Relaxed structures: TaNi3

In TaNi3, every Ni atom was replaced by Pd or Au. Each began in the structure of TaNi3, and the atoms and the lattice relaxed within its symmetry.

TaNi3 (I4/mmm), relaxed in N12 (VASP):
{"group": "I4/mmm", "cell": {"a": 3.586, "c": 7.406}, "sites": [["Ni", "2b", 0, 0, 0.5], ["Ni", "4d", 0, 0.5, 0.25], ["Ta", "2a", 0, 0, 0]]}

TaNi3 (I4/mmm), relaxed in SCAN (VASP):
{"group": "I4/mmm", "cell": {"a": 3.581, "c": 7.381}, "sites": [["Ni", "2b", 0, 0, 0.5], ["Ni", "4d", 0, 0.5, 0.25], ["Ta", "2a", 0, 0, 0]]}

TaPd3 (I4/mmm), relaxed in N12 (VASP):
{"group": "I4/mmm", "cell": {"a": 3.887, "c": 7.978}, "sites": [["Pd", "2b", 0, 0, 0.5], ["Pd", "4d", 0, 0.5, 0.25], ["Ta", "2a", 0, 0, 0]]}

TaPd3 (I4/mmm), relaxed in LDA (GPAW):
{"group": "I4/mmm", "cell": {"a": 3.846, "c": 7.89}, "sites": [["Pd", "2b", 0, 0, 0.5], ["Pd", "4d", 0, 0.5, 0.25], ["Ta", "2a", 0, 0, 0]]}

TaPd3 (I4/mmm), relaxed in SCAN (VASP):
{"group": "I4/mmm", "cell": {"a": 3.88, "c": 7.961}, "sites": [["Pd", "2b", 0, 0, 0.5], ["Pd", "4d", 0, 0.5, 0.25], ["Ta", "2a", 0, 0, 0]]}

TaAu3 (I4/mmm), unstable to distortion according to a learned potential, relaxed in N12 (VASP):
{"group": "I4/mmm", "cell": {"a": 4.326, "c": 7.309}, "sites": [["Au", "2b", 0, 0, 0.5], ["Au", "4d", 0, 0.5, 0.25], ["Ta", "2a", 0, 0, 0]]}

TaAu3 (I4/mmm), unstable to distortion according to a learned potential, relaxed in LDA (GPAW):
{"group": "I4/mmm", "cell": {"a": 4.266, "c": 7.354}, "sites": [["Au", "2b", 0, 0, 0.5], ["Au", "4d", 0, 0.5, 0.25], ["Ta", "2a", 0, 0, 0]]}

TaAu3 (I4/mmm), unstable to distortion according to a learned potential, relaxed in SCAN (VASP):
{"group": "I4/mmm", "cell": {"a": 4.264, "c": 7.379}, "sites": [["Au", "2b", 0, 0, 0.5], ["Au", "4d", 0, 0.5, 0.25], ["Ta", "2a", 0, 0, 0]]}

TaPd3 (I4/mmm), held on the lattice of TaNi3, relaxed in r2SCAN (our DFT code):
{"group": "I4/mmm", "cell": {"a": 3.598, "c": 7.419}, "sites": [["Pd", "2b", 0, 0, 0.5], ["Pd", "4d", 0, 0.5, 0.25], ["Ta", "2a", 0, 0, 0]]}

TaPd3 (I4/mmm), held on the lattice of TaNi3, relaxed in PBEsol (our DFT code):
{"group": "I4/mmm", "cell": {"a": 3.588, "c": 7.396}, "sites": [["Pd", "2b", 0, 0, 0.5], ["Pd", "4d", 0, 0.5, 0.25], ["Ta", "2a", 0, 0, 0]]}

TaPd3 (I4/mmm), held on the lattice of TaNi3, relaxed in N12 (VASP):
{"group": "I4/mmm", "cell": {"a": 3.586, "c": 7.406}, "sites": [["Pd", "2b", 0, 0, 0.5], ["Pd", "4d", 0, 0.5, 0.25], ["Ta", "2a", 0, 0, 0]]}

TaPd3 (I4/mmm), held on the lattice of TaNi3, relaxed in LDA (GPAW):
{"group": "I4/mmm", "cell": {"a": 3.554, "c": 7.319}, "sites": [["Pd", "2b", 0, 0, 0.5], ["Pd", "4d", 0, 0.5, 0.25], ["Ta", "2a", 0, 0, 0]]}

TaPd3 (I4/mmm), held on the lattice of TaNi3, relaxed in SCAN (VASP):
{"group": "I4/mmm", "cell": {"a": 3.581, "c": 7.382}, "sites": [["Pd", "2b", 0, 0, 0.5], ["Pd", "4d", 0, 0.5, 0.25], ["Ta", "2a", 0, 0, 0]]}
